Relaxed structures: AuBiTe

Films of AuBiTe with (001) faces were cut to different thicknesses. Each has the bulk's composition, and bare surfaces. Indices refer to the conventional cell of the ordered crystal (P213). The in-plane lattice was held at the bulk's, and all atoms relaxed.

AuBiTe (P213), relaxed in PBEsol:
{"group": "P2_13", "cell": {"a": 6.879}, "sites": [["Au", "4a", 0.0039, 0.0039, 0.0039], ["Bi", "4a", 0.1284, 0.6284, 0.8716], ["Te", "4a", 0.1241, 0.8759, 0.3759]]}

The (001) surface of AuBiTe (P213), 3.4 Å film, relaxed in r2SCAN:
6
Lattice="6.9647 0 0 0 6.9647 0 0 0 14.7666" pbc="T T F"
Bi 4.421 4.448 6.54
Te 6.077 0.889 6.84
Au 0.007 3.496 7.373
Au 3.489 6.951 7.394
Te 2.594 2.594 7.926
Bi 0.939 5.999 8.227

The (001) surface of AuBiTe (P213), 3.4 Å film, relaxed in PBEsol:
6
Lattice="6.8791 0 0 0 6.8791 0 0 0 14.7666" pbc="T T F"
Bi 4.372 4.401 6.539
Te 5.995 0.879 6.828
Au 3.448 0.008 7.399
Au 0.009 3.432 7.368
Te 2.555 2.561 7.939
Bi 0.932 5.917 8.228

The (001) surface of AuBiTe (P213), 6.9 Å film, relaxed in r2SCAN:
12
Lattice="6.9647 0 0 0 6.9647 0 0 0 18.2061" pbc="T T F"
Bi 4.361 4.462 6.311
Te 6.008 0.868 6.48
Au 3.451 6.937 7.233
Au 6.856 3.462 7.285
Te 2.552 2.597 7.718
Bi 0.839 6.051 8.027
Bi 6.125 2.569 10.18
Te 4.412 6.079 10.488
Au 0.108 6.944 10.921
Au 3.513 3.455 10.973
Te 0.957 4.35 11.726
Bi 2.604 0.98 11.896

The (001) surface of AuBiTe (P213), 6.9 Å film, relaxed in PBEsol:
12
Lattice="6.8791 0 0 0 6.8791 0 0 0 18.2061" pbc="T T F"
Bi 4.394 4.428 6.388
Te 5.985 0.857 6.506
Au 6.843 3.375 7.379
Au 3.525 6.858 7.44
Te 2.603 2.585 7.864
Bi 0.882 5.975 8.089
Bi 5.997 2.535 10.117
Te 4.276 6.025 10.343
Au 3.354 3.418 10.766
Au 0.036 6.814 10.828
Te 0.894 4.296 11.7
Bi 2.485 0.988 11.818

The (001) surface of AuBiTe (P213), 10.3 Å film, relaxed in r2SCAN:
18
Lattice="6.9647 0 0 0 6.9647 0 0 0 21.6455" pbc="T T F"
Bi 4.379 4.458 6.134
Te 6.049 0.866 6.3
Au 6.885 3.463 7.108
Au 3.489 6.939 7.067
Te 2.589 2.596 7.572
Bi 0.874 6.057 7.858
Bi 6.116 2.551 9.937
Te 4.414 6.088 10.163
Au 0.086 6.963 10.749
Au 3.568 3.485 10.896
Te 0.932 4.359 11.483
Bi 2.633 0.932 11.709
Bi 4.357 4.39 13.787
Te 6.071 0.887 14.073
Au 3.403 0.019 14.537
Au 0.007 3.509 14.579
Te 2.567 2.616 15.346
Bi 0.896 5.989 15.511

The (001) surface of AuBiTe (P213), 10.3 Å film, relaxed in PBEsol:
18
Lattice="6.8791 0 0 0 6.8791 0 0 0 21.6455" pbc="T T F"
Bi 4.398 4.577 6.379
Te 6.02 0.968 6.488
Au 6.854 3.519 7.329
Au 3.538 0.14 7.424
Te 2.614 2.721 7.885
Bi 0.899 6.111 8.114
Bi 5.922 2.491 9.912
Te 4.261 6.045 10.144
Au 3.386 3.458 10.775
Au 6.825 6.86 10.87
Te 0.821 4.273 11.501
Bi 2.483 0.948 11.734
Bi 4.338 4.208 13.532
Te 6.053 0.719 13.761
Au 0.099 3.3 14.221
Au 3.415 6.8 14.317
Te 2.58 2.472 15.158
Bi 0.959 5.742 15.266

The (001) surface of AuBiTe (P213), 13.8 Å film, relaxed in r2SCAN:
24
Lattice="6.9647 0 0 0 6.9647 0 0 0 25.085" pbc="T T F"
Bi 4.421 4.56 6.314
Te 6.108 0.959 6.414
Au 3.589 0.081 7.307
Au 6.908 3.556 7.298
Te 2.653 2.709 7.842
Bi 0.921 6.165 7.986
Bi 6.058 2.458 9.906
Te 4.33 6.038 10.103
Au 3.451 3.366 10.708
Au 0.006 6.852 10.761
Te 0.844 4.23 11.529
Bi 2.573 0.814 11.718
Bi 4.392 4.297 13.367
Te 6.121 0.747 13.556
Au 6.959 3.37 14.324
Au 3.514 6.848 14.377
Te 2.635 2.556 14.982
Bi 0.907 5.94 15.179
Bi 6.044 2.682 17.099
Te 4.312 6.192 17.243
Au 0.057 0.074 17.787
Au 3.375 3.564 17.778
Te 0.857 4.441 18.671
Bi 2.544 1.078 18.771

The (001) surface of AuBiTe (P213), 13.8 Å film, relaxed in PBEsol:
24
Lattice="6.8791 0 0 0 6.8791 0 0 0 25.085" pbc="T T F"
Te 6.051 0.964 6.53
Bi 4.458 4.554 6.462
Au 0.004 3.502 7.427
Au 3.606 0.128 7.502
Te 2.641 2.698 7.968
Bi 0.953 6.101 8.124
Bi 5.965 2.387 9.939
Te 4.277 5.952 10.13
Au 3.364 3.315 10.681
Au 6.878 6.721 10.83
Te 0.832 4.152 11.598
Bi 2.531 0.801 11.804
Bi 4.348 4.241 13.281
Te 6.047 0.713 13.487
Au 0.002 3.281 14.255
Au 3.515 6.755 14.404
Te 2.602 2.513 14.955
Bi 0.914 5.827 15.146
Bi 5.926 2.661 16.961
Te 4.239 6.137 17.117
Au 3.273 3.567 17.583
Au 6.875 0.063 17.658
Bi 2.421 1.114 18.623
Te 0.828 4.403 18.555
